Hexagonal Ca2H3NO6 from first principles

Ca2H3NO6 was modelled from Sr2H3NO6 (P-62m) by replacing Sr by Ca.

How was it computed?
The geometry is from r2SCAN (our DFT code, 500 eV cutoff) under symmetry constraints. Single-point runs followed with G0W0@PBE (VASP). Values from PBEsol (VASP) follow a separate relaxation.

Computing times, on virtual CPUs of a shared Intel Xeon (Granite Rapids) server
Method | k-points | One run
r2SCAN (our DFT code) | 4×4×7 | 22 s on 1 CPU
r2SCAN (VASP) | 4×4×7 | not given
PBEsol (VASP) | 4×4×7 | not given
TASK (GPAW) | 4×4×7 | not given
HSE06 (VASP) | 3×3×4 | not given
G0W0@PBE (VASP) | 2×2×3 | not given
One run is the wall time to compute the 12-atom cell from scratch, at fixed geometry with those k-points, plus any analysis of its bands, orbitals and charges, which differs between methods.

The G0W0@PBE k-mesh misses a band edge, which was reached by a step of 0.18 eV along the r2SCAN bands.

Where are the atoms?
data_Ca2H3NO6
_symmetry_space_group_name_H-M 'P-62m'
_symmetry_Int_Tables_number 189
_cell_length_a 6.324
_cell_length_b 6.324
_cell_length_c 3.338
_cell_angle_alpha 90
_cell_angle_beta 90
_cell_angle_gamma 120
loop_
_atom_site_label
_atom_site_fract_x
_atom_site_fract_y
_atom_site_fract_z
H1 0 0.3061 0
N1 0 0 0.5
O1 0 0.8023 0.5
O2 0 0.4582 0
Ca1 0.3333 0.6667 0.5

What is known of its stability?
At 0 K, PBEsol finds it unstable against strain, though local-orbital PBEsol in the program CP2K finds no imaginary vibration at the zone centre.

What does the calculation predict?
Property | Method and value
Band gap (eV) | r2SCAN gives 3.37, G0W0@PBE gives 6.28, PBEsol gives 2.73
Formation energy (eV/atom) | r2SCAN gives −1.687, PBEsol gives −1.674
Volume per atom (Å³) | r2SCAN gives 9.64, PBEsol gives 9.52
Mean static permittivity | PBEsol gives 10.7

In r2SCAN the gap is indirect; the valence edge is mainly O p; the conduction edge is mainly O p and N p.